Relaxed structures from a DFT study of Au on Ti's site in TiO2 (I41/amd)

They can include metastable forms and reference structures, such as a clean host or a free molecule. Learned potentials proposed many of the starting structures, and made any amorphous part.

A periodic cell (AuO48Ti23, net moment 1 μB), relaxed in DD-RSH-CAM:
72
Lattice="0 0 9.58 -7.5551 7.5551 0 -9.4438 -1.8888 4.79" pbc="T T T"
Ti -3.82 2.828 1.173
Ti -7.549 6.538 1.224
O -5.675 2.828 1.628
O -9.456 6.585 1.631
O -7.558 2.835 3.172
O -3.801 2.834 3.179
O -11.341 6.627 3.17
O -7.55 6.614 3.165
Ti -5.666 -0.959 3.596
Ti -5.687 2.842 3.604
Ti -9.446 2.896 3.609
Ti -9.451 6.629 3.579
O -5.669 0.939 4.028
O -1.902 0.96 4.021
O -13.212 4.714 4.022
O -5.67 4.718 4.027
O -9.445 4.766 3.973
O -9.436 0.933 4.083
O -9.43 -1.128 5.52
O -9.454 3.002 5.518
O -5.665 -0.956 5.558
O -13.222 2.83 5.559
O -5.648 2.834 5.561
O -9.43 6.64 5.55
Ti -5.616 0.934 5.962
Ti -1.864 0.954 5.995
Ti -13.216 4.714 5.995
Ti -5.656 4.716 5.996
Ti -9.439 4.78 6.016
Au -9.439 0.937 6.085
O -11.4 0.933 6.448
O -7.478 0.946 6.449
O -3.763 0.942 6.418
O -15.093 4.672 6.43
O -7.535 4.743 6.419
O -11.341 4.765 6.431
O -9.438 0.938 8.041
O -5.634 0.919 7.972
O -1.876 0.92 7.959
O -13.217 4.712 7.967
O -9.439 4.694 7.954
O -5.648 4.683 7.959
Ti -11.402 0.945 8.41
Ti -7.475 0.927 8.412
Ti -3.751 0.923 8.394
Ti -15.102 4.716 8.384
Ti -11.333 4.714 8.384
Ti -7.539 4.695 8.369
O -7.528 -0.961 8.816
O -11.345 2.835 8.818
O -7.522 2.802 8.815
O -3.758 2.823 8.817
O -7.538 6.55 8.764
O -11.31 6.599 8.818
O -7.567 4.679 10.34
O -11.347 0.947 10.363
O -7.539 0.925 10.363
O -3.795 0.93 10.35
O -15.106 4.714 10.357
O -11.335 4.716 10.357
Ti -7.549 -0.969 10.787
Ti -11.328 2.842 10.786
Ti -7.57 2.808 10.779
Ti -11.333 6.601 10.785
O -5.667 -0.959 11.21
O -9.435 -0.936 11.207
O -13.212 2.842 11.211
O -9.444 2.821 11.205
O -7.549 -0.973 12.75
O -11.327 2.836 12.75
Ti -9.431 -1.013 13.19
Ti -13.211 2.833 13.175

A periodic cell (AuO48Ti23, charge -1), relaxed in DD-RSH-CAM:
72
Lattice="0 0 9.58 -7.5551 7.5551 0 -9.4438 -1.8888 4.79" pbc="T T T"
Ti -7.548 6.555 1.135
Ti -3.793 2.806 1.244
O -9.429 6.646 1.6
O -5.642 2.829 1.654
O -7.537 6.667 3.129
O -7.554 2.861 3.168
O -3.827 2.878 3.238
O -11.328 6.646 3.155
Ti -5.659 -0.958 3.577
O -9.436 0.939 3.622
Ti -9.451 2.748 3.64
Ti -5.7 2.833 3.63
Ti -9.425 6.603 3.584
O -5.702 0.926 4.045
O -1.867 0.992 4.039
O -13.217 4.706 4.024
O -5.687 4.722 4.031
O -9.416 4.801 3.956
O -9.429 -1.064 5.289
O -5.633 -0.968 5.546
O -9.461 2.925 5.454
O -9.472 6.628 5.538
O -13.183 2.809 5.589
O -5.717 2.808 5.587
Ti -1.891 0.905 5.95
Ti -9.445 4.669 5.928
Ti -5.657 0.89 6.008
Ti -13.215 4.699 5.991
Ti -5.653 4.706 5.999
O -3.804 0.928 6.397
O -15.105 4.708 6.395
O -11.337 4.732 6.416
O -7.551 4.737 6.403
Au -9.446 0.417 6.524
O -11.384 0.706 6.605
O -7.507 0.689 6.603
O -1.893 0.917 7.903
O -9.455 4.646 7.95
O -13.234 4.753 7.943
O -5.609 0.994 7.999
O -5.648 4.692 7.951
O -9.44 1.314 8.264
Ti -7.569 4.743 8.339
Ti -3.738 0.954 8.382
Ti -15.113 4.729 8.372
Ti -11.316 4.74 8.368
Ti -11.417 1.016 8.518
Ti -7.459 1.014 8.508
O -7.553 6.523 8.74
O -7.549 -0.939 8.831
O -3.713 2.834 8.845
O -11.462 2.891 8.849
O -11.306 6.617 8.8
O -7.417 2.848 8.863
O -3.812 0.943 10.341
O -15.082 4.701 10.342
O -7.51 0.946 10.419
O -11.373 0.977 10.42
O -7.556 4.722 10.366
O -11.32 4.756 10.361
Ti -7.524 -0.985 10.759
Ti -11.307 2.886 10.815
Ti -7.577 2.855 10.813
Ti -11.309 6.618 10.778
O -9.432 -0.993 11.087
O -9.438 2.884 11.136
O -5.64 -0.96 11.192
O -13.227 2.841 11.221
O -7.528 -0.996 12.7
O -11.336 2.878 12.744
Ti -9.434 -0.843 13.023
Ti -13.221 2.819 13.176

A periodic cell (AuO48Ti23, charge -2, net moment 1 μB), relaxed in DD-RSH-CAM:
72
Lattice="0 0 9.58 -7.5551 7.5551 0 -9.4438 -1.8888 4.79" pbc="T T T"
Ti -3.791 2.84 1.249
Ti -7.55 6.593 1.154
O -5.68 2.843 1.643
O -9.445 6.603 1.609
O -7.545 6.661 3.147
O -3.859 2.834 3.238
O -7.571 2.866 3.152
O -11.339 6.638 3.162
Ti -9.44 2.783 3.513
Ti -5.663 -0.938 3.596
Ti -5.664 2.822 3.614
Ti -9.435 6.605 3.576
O -5.715 0.933 4.042
O -1.924 0.958 4.041
O -13.219 4.722 4.025
O -5.698 4.728 4.026
O -9.438 4.798 3.953
O -9.429 -1.078 5.423
O -9.459 2.966 5.424
O -9.464 6.62 5.546
O -5.656 -0.953 5.566
O -13.238 2.842 5.567
O -5.665 2.835 5.579
Au -9.442 0.944 5.927
Ti -9.451 4.739 5.944
Ti -5.651 0.94 6.038
Ti -1.898 0.943 5.989
Ti -13.221 4.722 5.989
Ti -5.67 4.72 5.989
O -3.764 0.936 6.432
O -15.101 4.712 6.414
O -11.342 4.737 6.412
O -7.554 4.735 6.4
O -7.415 0.936 6.559
O -11.471 0.951 6.558
O -1.873 0.905 7.939
O -9.454 4.663 7.936
O -5.584 0.943 8.028
O -13.221 4.719 7.954
O -5.66 4.688 7.952
Ti -11.274 0.939 8.447
O -9.443 0.945 8.449
Ti -7.611 0.946 8.448
Ti -3.779 0.952 8.405
Ti -15.116 4.718 8.382
Ti -11.326 4.723 8.382
Ti -7.562 4.727 8.364
O -7.558 6.533 8.743
O -7.508 -0.963 8.83
O -7.517 2.819 8.832
O -3.719 2.845 8.833
O -11.375 2.852 8.83
O -11.295 6.604 8.816
O -15.086 4.705 10.347
O -11.362 4.738 10.347
O -7.537 4.712 10.337
O -7.502 0.932 10.432
O -3.787 0.942 10.369
O -11.388 0.955 10.431
Ti -7.543 -0.953 10.777
Ti -11.347 2.843 10.777
Ti -7.548 2.836 10.776
Ti -11.33 6.613 10.78
O -9.431 -1.024 11.128
O -9.456 2.914 11.128
O -5.651 -0.958 11.21
O -13.237 2.85 11.21
O -7.537 -0.992 12.731
O -11.352 2.879 12.729
Ti -9.444 -0.897 13.093
O -9.449 0.943 13.062
Ti -13.222 2.824 13.176

A periodic cell (AuO48Ti23, charge -3), relaxed in DD-RSH-CAM:
72
Lattice="0 0 9.58 -7.5551 7.5551 0 -9.4438 -1.8888 4.79" pbc="T T T"
Ti -7.556 6.663 1.126
Ti -3.843 2.794 1.247
O -5.676 2.788 1.613
O -9.452 6.625 1.597
O -7.548 2.929 3.079
O -11.355 6.67 3.144
O -3.898 2.942 3.243
O -7.553 6.664 3.153
Ti -9.386 2.78 3.504
Ti -5.674 -0.928 3.602
O -9.38 0.981 3.594
Ti -5.676 2.831 3.63
Ti -9.438 6.623 3.552
O -9.545 4.845 3.938
O -5.714 0.943 4.031
O -13.204 4.707 4.03
O -5.725 4.747 4.039
O -1.983 0.937 4.108
O -8.969 3.071 5.34
O -9.395 -1.041 5.454
O -5.651 -0.96 5.564
O -13.213 2.815 5.587
O -5.681 2.843 5.586
O -9.401 6.622 5.573
Ti -9.407 4.789 5.939
Ti -1.873 0.943 6.046
Au -10.281 1.769 5.986
Ti -13.214 4.715 5.987
Ti -5.669 4.755 5.989
Ti -5.718 0.945 6.055
O -3.753 0.915 6.447
O -15.093 4.705 6.41
O -11.313 4.714 6.385
O -7.507 4.849 6.429
O -7.459 0.905 6.517
O -11.572 0.448 6.636
O -13.205 4.706 7.943
O -9.442 4.664 7.924
O -5.6 0.942 8.011
O -1.858 0.936 7.99
O -5.638 4.673 7.975
Ti -7.656 0.921 8.323
O -9.477 0.878 8.383
Ti -3.787 0.926 8.384
Ti -15.127 4.733 8.37
Ti -11.31 4.701 8.375
Ti -7.538 4.732 8.379
Ti -11.275 0.887 8.467
O -7.51 -0.964 8.808
O -11.359 2.831 8.827
O -7.547 2.803 8.775
O -3.72 2.832 8.84
O -7.557 6.544 8.753
O -11.282 6.583 8.79
O -3.91 0.896 10.334
O -15.067 4.724 10.339
O -11.358 4.727 10.335
O -7.52 4.697 10.317
O -11.394 0.949 10.445
O -7.512 0.927 10.405
Ti -7.554 2.818 10.719
Ti -7.582 -0.916 10.777
Ti -11.337 2.835 10.778
Ti -11.365 6.614 10.774
O -9.425 -0.985 11.149
O -9.447 2.894 11.106
O -5.668 -0.988 11.214
O -13.226 2.857 11.217
O -7.535 -0.985 12.746
O -11.33 2.864 12.725
Ti -9.417 -0.839 13.229
Ti -13.203 2.811 13.179

A periodic cell (AuO48Ti23, charge -2, atomic moments summing to 1 μB), relaxed in r2SCAN:
72
Lattice="0 0 9.58 -7.5551 7.5551 0 -9.4438 -1.8888 4.79" pbc="T T T"
Ti -3.79 2.838 1.228
Ti -7.552 6.605 1.156
O -5.669 2.864 1.618
O -9.444 6.604 1.589
O -3.834 2.828 3.241
O -7.566 2.888 3.164
O -11.34 6.643 3.181
O -7.547 6.667 3.17
Ti -9.439 2.783 3.534
Ti -5.665 -0.943 3.591
Ti -5.66 2.828 3.604
Ti -9.436 6.604 3.575
O -9.446 4.777 3.936
O -5.726 0.938 4.008
O -1.938 0.954 4.008
O -13.217 4.721 4.001
O -5.691 4.731 4.001
O -9.431 -1.051 5.455
O -9.449 2.939 5.456
O -5.657 -0.951 5.578
O -13.239 2.839 5.578
O -5.649 2.835 5.591
O -9.46 6.618 5.562
Ti -9.449 4.728 5.946
Ti -5.656 0.94 6.019
Ti -1.895 0.936 5.988
Ti -13.222 4.722 5.984
Ti -5.67 4.721 5.986
Au -9.443 0.943 6.076
O -3.774 0.914 6.406
O -15.104 4.712 6.391
O -11.339 4.738 6.389
O -7.554 4.741 6.38
O -7.448 0.935 6.512
O -11.44 0.95 6.51
O -1.878 0.888 7.952
O -5.608 0.952 8.031
O -13.221 4.721 7.968
O -9.452 4.651 7.959
O -5.659 4.685 7.971
Ti -3.782 0.948 8.394
Ti -15.113 4.722 8.379
Ti -11.326 4.72 8.379
Ti -7.561 4.727 8.365
Ti -11.288 0.939 8.452
Ti -7.593 0.947 8.455
O -9.441 0.955 8.566
O -7.558 6.555 8.725
O -7.492 -0.957 8.801
O -11.398 2.848 8.802
O -7.497 2.826 8.802
O -3.708 2.84 8.799
O -11.299 6.603 8.791
O -3.805 0.942 10.379
O -11.437 0.951 10.447
O -15.093 4.709 10.363
O -11.352 4.734 10.364
O -7.539 4.714 10.354
O -7.451 0.935 10.45
Ti -7.546 -0.954 10.779
Ti -11.343 2.843 10.777
Ti -7.55 2.844 10.774
Ti -11.33 6.613 10.775
O -9.435 -1 11.099
O -9.451 2.889 11.098
O -5.649 -0.979 11.187
O -13.238 2.871 11.185
O -7.541 -1.007 12.746
O -11.346 2.891 12.743
Ti -9.445 -0.899 13.114
O -9.446 0.943 13.089
Ti -13.219 2.829 13.168
